Relaxed structures: TiCoAl2

In TiCoAl2, a fraction x of the Co atoms was replaced by Ir. Every composition used one cell of 12 atoms with 3 of these sites, and the atoms and the lattice relaxed.

TiCoAl2 (Cmmm), relaxed in r2SCAN (our DFT code):
{"group": "Cmmm", "cell": {"a": 3.977, "b": 3.978, "c": 6.877}, "sites": [["Al", "4l", 0, 0.5, 0.2923], ["Co", "2d", 0, 0, 0.5], ["Ti", "2a", 0, 0, 0]]}

TiCoAl2 (started in Cmmm), relaxed in PBEsol (our DFT code) (doubtful: it relaxed to a cell whose proportions differ from the given one's by over 8%):
{"group": "P4/mmm", "cell": {"a": 2.807, "c": 6.841}, "sites": [["Al", "2h", 0.5, 0.5, 0.2916], ["Co", "1b", 0, 0, 0.5], ["Ti", "1a", 0, 0, 0]]}

TiCoAl2 (started in Cmmm), relaxed in rev-vdW-DF2 (VASP):
{"group": "P4/mmm", "cell": {"a": 2.82, "c": 6.873}, "sites": [["Al", "2h", 0.5, 0.5, 0.2914], ["Co", "1b", 0, 0, 0.5], ["Ti", "1a", 0, 0, 0]]}

TiCoAl2 (started in Cmmm), relaxed in MS0 (VASP):
{"group": "P4/mmm", "cell": {"a": 2.807, "c": 6.927}, "sites": [["Al", "2h", 0.5, 0.5, 0.2923], ["Co", "1b", 0, 0, 0.5], ["Ti", "1a", 0, 0, 0]]}

TiCoAl2 (Cmmm), relaxed in HSE06 (our DFT code):
{"group": "Cmmm", "cell": {"a": 3.956, "b": 3.959, "c": 6.898}, "sites": [["Al", "4l", 0, 0.5, 0.2923], ["Co", "2d", 0, 0, 0.5], ["Ti", "2a", 0, 0, 0]]}

Ti3Co2IrAl6 (Cmmm), relaxed in PBEsol (our DFT code) (doubtful: it relaxed to a cell whose proportions differ from the given one's by over 8%):
{"group": "Cmmm", "cell": {"a": 4.018, "b": 12.048, "c": 6.908}, "sites": [["Al", "4l", 0, 0.5, 0.2823], ["Al", "8n", 0, 0.1708, 0.2882], ["Co", "4j", 0, 0.3334, 0.5], ["Ir", "2d", 0, 0, 0.5], ["Ti", "2a", 0, 0, 0], ["Ti", "4i", 0, 0.3329, 0]]}

Ti3Co2IrAl6 (Cmmm), relaxed in rev-vdW-DF2 (VASP):
{"group": "Cmmm", "cell": {"a": 4.036, "b": 12.103, "c": 6.944}, "sites": [["Al", "4l", 0, 0.5, 0.282], ["Al", "8n", 0, 0.1708, 0.2879], ["Co", "4j", 0, 0.333, 0.5], ["Ir", "2d", 0, 0, 0.5], ["Ti", "2a", 0, 0, 0], ["Ti", "4i", 0, 0.3329, 0]]}

Ti3Co2IrAl6 (Cmmm), relaxed in MS0 (VASP):
{"group": "Cmmm", "cell": {"a": 4.02, "b": 12.043, "c": 6.996}, "sites": [["Al", "4l", 0, 0.5, 0.2847], ["Al", "8n", 0, 0.1702, 0.2892], ["Co", "4j", 0, 0.3327, 0.5], ["Ir", "2d", 0, 0, 0.5], ["Ti", "2a", 0, 0, 0], ["Ti", "4i", 0, 0.3329, 0]]}

Ti3Co2IrAl6 (Cmmm), relaxed in HSE06 (our DFT code):
{"group": "Cmmm", "cell": {"a": 4.009, "b": 12.014, "c": 6.974}, "sites": [["Al", "4l", 0, 0.5, 0.2837], ["Al", "8n", 0, 0.1703, 0.2889], ["Co", "4j", 0, 0.3323, 0.5], ["Ir", "2d", 0, 0, 0.5], ["Ti", "2a", 0, 0, 0], ["Ti", "4i", 0, 0.3323, 0]]}

TiIrAl2 (Cmmm), relaxed in r2SCAN (our DFT code):
{"group": "Cmmm", "cell": {"a": 4.116, "b": 4.119, "c": 7.011}, "sites": [["Al", "4l", 0, 0.5, 0.2793], ["Ir", "2d", 0, 0, 0.5], ["Ti", "2a", 0, 0, 0]]}

TiIrAl2 (Cmmm), relaxed in PBEsol (our DFT code) (doubtful: it relaxed to a cell whose proportions differ from the given one's by over 8%):
{"group": "Cmmm", "cell": {"a": 4.105, "b": 4.108, "c": 6.972}, "sites": [["Al", "4l", 0, 0.5, 0.2776], ["Ir", "2d", 0, 0, 0.5], ["Ti", "2a", 0, 0, 0]]}

TiIrAl2 (Cmmm), relaxed in MS0 (VASP):
{"group": "Cmmm", "cell": {"a": 4.107, "b": 4.111, "c": 7.041}, "sites": [["Al", "4l", 0, 0.5, 0.2811], ["Ir", "2d", 0, 0, 0.5], ["Ti", "2a", 0, 0, 0]]}

TiIrAl2 (Cmmm), relaxed in HSE06 (our DFT code):
{"group": "Cmmm", "cell": {"a": 4.097, "b": 4.102, "c": 7.04}, "sites": [["Al", "4l", 0, 0.5, 0.2797], ["Ir", "2d", 0, 0, 0.5], ["Ti", "2a", 0, 0, 0]]}
